Relaxed structures: Mg2Pt9Ga

One point defect at a time was put into Mg2Pt9Ga: Ga-on-Mg antisite; Pt vacancy (site 3 of 4); Pt vacancy (site 4 of 4). The perfect cell has 24 atoms. Its lattice was held, and the atoms relaxed.

A neutral Ga-on-Mg antisite in Mg2Pt9Ga (P4/mmm), 24-atom cell, relaxed in r2SCAN (VASP):
{"group": "I4mm", "cell": {"a": 5.544, "c": 23.573}, "sites": [["Ga", "2a", 0, 0, 0.0019], ["Ga", "2a", 0, 0, 0.498], ["Ga", "2a", 0, 0, 0.8333], ["Mg", "2a", 0, 0, 0.1671], ["Mg", "2a", 0, 0, 0.3336], ["Mg", "2a", 0, 0, 0.6661], ["Pt", "4b", 0, 0.5, 0.1665], ["Pt", "4b", 0, 0.5, 0.3338], ["Pt", "4b", 0, 0.5, 0.4997], ["Pt", "8c", 0.2486, 0.2486, 0.9171], ["Pt", "8c", 0.249, 0.249, 0.7505], ["Pt", "8c", 0.2496, 0.2496, 0.5825]]}

A neutral Ga-on-Mg antisite in Mg2Pt9Ga (P4/mmm), 24-atom cell, relaxed in PBEsol (VASP):
{"group": "I4mm", "cell": {"a": 5.516, "c": 23.439}, "sites": [["Ga", "2a", 0, 0, 0.0013], ["Ga", "2a", 0, 0, 0.4987], ["Ga", "2a", 0, 0, 0.8331], ["Mg", "2a", 0, 0, 0.167], ["Mg", "2a", 0, 0, 0.3336], ["Mg", "2a", 0, 0, 0.6662], ["Pt", "4b", 0, 0.5, 0.1665], ["Pt", "4b", 0, 0.5, 0.3339], ["Pt", "4b", 0, 0.5, 0.4997], ["Pt", "8c", 0.2487, 0.2487, 0.9171], ["Pt", "8c", 0.2491, 0.2491, 0.7505], ["Pt", "8c", 0.2498, 0.2498, 0.5824]]}

A neutral Pt vacancy (site 3 of 4) in Mg2Pt9Ga (P4/mmm), 24-atom cell, relaxed in r2SCAN (VASP):
{"group": "I4mm", "cell": {"a": 5.544, "c": 23.573}, "sites": [["Ga", "4b", 0, 0.5, 0.4993], ["Mg", "4b", 0, 0.5, 0.1665], ["Mg", "4b", 0, 0.5, 0.3341], ["Pt", "2a", 0, 0, 0.1662], ["Pt", "2a", 0, 0, 0.3331], ["Pt", "2a", 0, 0, 0.5009], ["Pt", "2a", 0, 0, 0.6671], ["Pt", "2a", 0, 0, 0.9989], ["Pt", "8c", 0.2466, 0.2466, 0.7506], ["Pt", "8c", 0.2481, 0.2481, 0.9172], ["Pt", "8c", 0.2497, 0.2497, 0.0823]]}

A neutral Pt vacancy (site 3 of 4) in Mg2Pt9Ga (P4/mmm), 24-atom cell, relaxed in PBEsol (VASP):
{"group": "I4mm", "cell": {"a": 5.516, "c": 23.439}, "sites": [["Ga", "4b", 0, 0.5, 0.4992], ["Mg", "4b", 0, 0.5, 0.1665], ["Mg", "4b", 0, 0.5, 0.3341], ["Pt", "2a", 0, 0, 0.166], ["Pt", "2a", 0, 0, 0.3332], ["Pt", "2a", 0, 0, 0.5009], ["Pt", "2a", 0, 0, 0.667], ["Pt", "2a", 0, 0, 0.999], ["Pt", "8c", 0.247, 0.247, 0.7504], ["Pt", "8c", 0.2483, 0.2483, 0.9175], ["Pt", "8c", 0.2497, 0.2497, 0.0822]]}

A neutral Pt vacancy (site 4 of 4) in Mg2Pt9Ga (P4/mmm), 24-atom cell, relaxed in r2SCAN (VASP):
23
Lattice="-3.9205 3.9205 0 3.9205 3.9205 0 0 -3.9205 -11.7863" pbc="T T T"
Ga 0 -3.851 -11.722
Pt -1.892 -1.96 -11.742
Pt 1.892 -1.96 -11.742
Ga 0 -0.069 -11.722
Pt 0 1.96 -9.892
Pt -1.96 0 -9.847
Pt 1.96 0 -9.847
Mg 0 -0.087 -7.946
Pt -1.908 1.96 -7.897
Pt 1.908 1.96 -7.897
Mg 0 4.007 -7.946
Pt 0 -1.96 -5.935
Pt -1.96 0 -5.921
Pt 1.96 0 -5.921
Pt 0 1.96 -5.848
Mg 0 -0.008 -3.908
Pt -1.969 1.96 -3.918
Pt 1.969 1.96 -3.918
Mg 0 3.928 -3.908
Pt 0 1.96 -1.949
Pt -1.96 3.921 -1.899
Pt 1.96 3.921 -1.899
Pt 0 5.881 -1.938

A neutral Pt vacancy (site 4 of 4) in Mg2Pt9Ga (P4/mmm), 24-atom cell, relaxed in PBEsol (VASP):
23
Lattice="-3.9003 3.9003 0 3.9003 3.9003 0 0 -3.9003 -11.7196" pbc="T T T"
Ga 0 -3.827 -11.652
Pt -1.899 -1.95 -11.681
Pt 1.899 -1.95 -11.681
Ga 0 -0.073 -11.652
Pt -1.95 0 -9.795
Pt 1.95 0 -9.795
Pt 0 1.95 -9.831
Mg 0 -0.097 -7.904
Mg 0 3.997 -7.904
Pt -1.888 1.95 -7.848
Pt 1.888 1.95 -7.848
Pt 0 -1.95 -5.896
Pt -1.95 0 -5.885
Pt 1.95 0 -5.885
Pt 0 1.95 -5.824
Mg 0 -0.006 -3.888
Pt -1.957 1.95 -3.894
Pt 1.957 1.95 -3.894
Mg 0 3.906 -3.888
Pt 0 1.95 -1.931
Pt -1.95 3.9 -1.893
Pt 1.95 3.9 -1.893
Pt 0 5.85 -1.923
